Orthorhombic KTiSn2O6 from first principles

This crystal was built from NaLaHf2O6 (Amm2; itself made from BaTiO3 by substitution) by replacing Na by K, then replacing La by Ti, then replacing Hf by Sn.

We optimised the atoms and lattice with plane-wave PBEsol in VASP, keeping the symmetry. For comparison we relaxed it with the machine-learned potential SevenNet-0 and revTPSS (VASP).

Computing times, on virtual CPUs of a shared server
Method | k-points | One run
PBEsol (VASP) | 4×7×7 | 3.1 min on 2 CPUs
revTPSS (VASP) | 4×7×7 | 7.9 min on 12 CPUs
SevenNet-0 | n/a | under 1 s on 1 CPU
One run is the wall time to compute the 10-atom cell from scratch, at fixed geometry with those k-points, plus any analysis of its bands, orbitals and charges, which differs between methods.

An atom moved by 1.5 Å as the cell relaxed, so its bonds may not be those that it was built with. The cell's proportions changed by 72% as it relaxed. The density of states is a broadened average over interpolated bands, and can be 20% or more from the value at the Fermi level itself.

The crystal is orthorhombic (Amm2). Its primitive cell in extended XYZ format, in Å:
10
Lattice="7.2859 0 0 0 2.9167 4.5539 0 -2.9167 4.5539" pbc="T T T"
O 2.288 1.628 5.981
O 2.288 -1.628 5.981
O 0 0 4.335
O 4.998 1.628 5.981
O 4.998 -1.628 5.981
O 3.643 0 3.708
K 0 0 1.567
Ti 3.643 0 1.789
Sn 1.942 0 4.924
Sn 5.344 0 4.924

At 0 K, SevenNet-0 finds it unstable, with imaginary vibration in a supercell of 80 atoms (down to 46i cm⁻¹).

Method | Formation energy (eV/atom) | Volume per atom (Å³) | Bulk modulus (GPa) | Density of states at E_F (states/eV per atom)
PBEsol | −1.883 | 19.35 | n/a | 0.21
SevenNet-0 | −1.910 | 19.82 | 51 | n/a
revTPSS | n/a | 19.88 | n/a | 0.21

It has no band gap in PBEsol, and the states at the Fermi level are mainly Sn s and O p.